Ba4SbI4Cl (Immm)

This crystal was built from Ba4SbI5 (C2/m) by replacing 20% of the I by Cl in an ordered pattern.

Our DFT code relaxed the cell in r2SCAN, with our DFT code's soft PAW datasets, plane waves to 500 eV, Gaussian smearing of 0.02 eV. A copy was also relaxed with the hybrid HSE06 (our DFT code), PBEsol (our DFT code) and the hybrid PBEsol0+SOC (our DFT code).

Computing times, on virtual CPUs of a shared Intel Xeon server
Method | k-points | One run
r2SCAN (our DFT code) | 5×3×5 | 3.1 min on 2 CPUs
PBEsol (our DFT code) | 5×3×5 | 3.5 min on 1 CPU
mTASK (VASP) | 5×3×5 | not given
HSE06 (our DFT code) | 3×2×3 | 2.7 min on 2 CPUs
PBEsol0+SOC (our DFT code) | 3×2×3 | 3.4 min on 16 CPUs
One run is the wall time to compute the 10-atom cell from scratch, at fixed geometry with those k-points, plus any analysis of its bands, orbitals and charges, which differs between methods. Semilocal runs correct the energies, forces and stresses of HSE06 (our DFT code) and PBEsol0+SOC (our DFT code) for a coarse k-mesh, and a single run's time leaves them out.

The formation energy's elemental references include the I2 molecule. PBEsol0 is a global hybrid on PBEsol. The HSE06 k-mesh is coarse, which can put its gap about 0.05 eV off.

The crystal is orthorhombic, Immm (No. 71), with a = 4.983 Å, b = 9.144 Å, c = 20.350 Å. Its sites are Sb 2a (0, 0, 0); Cl 2d (0, 1/2, 0); I 8l (0, 0.231, 0.3300); Ba 4i (0, 0, 0.1742), 4h (0, 0.239, 1/2).

Band gap (eV): r2SCAN gives 1.52, HSE06 gives 1.91, PBEsol gives 1.11, PBEsol0+SOC gives 2.35
Formation energy (eV/atom): r2SCAN gives −2.106, HSE06 gives −1.990, PBEsol gives −1.867
Volume per atom (Å³): r2SCAN gives 46.36, HSE06 gives 46.51, PBEsol gives 43.79, PBEsol0+SOC gives 44.18
Mean static permittivity: r2SCAN gives 10.0
Bulk modulus (GPa): PBEsol gives 20
Harmonic-mean electron mass (m_e): r2SCAN gives 0.496, PBEsol gives 0.441
Harmonic-mean hole mass (m_e): r2SCAN gives 0.74, HSE06 gives 0.73, PBEsol gives 0.58
Long-wavelength refractive index: r2SCAN gives 2.04
Shear modulus (GPa): PBEsol gives 9
Debye temperature from elasticity (K): PBEsol gives 132

In r2SCAN the gap is direct; the valence edge is mainly Sb p; the conduction edge is mainly Ba d.

At 0 K, r2SCAN finds no imaginary vibration at the zone centre.